Relaxed structures: U2PdC2

In U2PdC2, every Pd atom was replaced by Co, Ru or Pt. Each began in the structure of U2PdC2, and the atoms and the lattice relaxed within its symmetry.

U2CoC2 (I4/mmm), relaxed in LDA:
{"group": "I4/mmm", "cell": {"a": 3.431, "c": 11.115}, "sites": [["C", "4e", 0, 0, 0.1694], ["Co", "2a", 0, 0, 0], ["U", "4e", 0, 0, 0.3661]]}

U2CoC2 (I4/mmm), relaxed in r2SCAN:
{"group": "I4/mmm", "cell": {"a": 3.494, "c": 11.276}, "sites": [["C", "4e", 0, 0, 0.1686], ["Co", "2a", 0, 0, 0], ["U", "4e", 0, 0, 0.3644]]}

U2CoC2 (I4/mmm), relaxed in HSE06:
{"group": "I4/mmm", "cell": {"a": 3.458, "c": 11.139}, "sites": [["C", "4e", 0, 0, 0.1702], ["Co", "2a", 0, 0, 0], ["U", "4e", 0, 0, 0.3643]]}
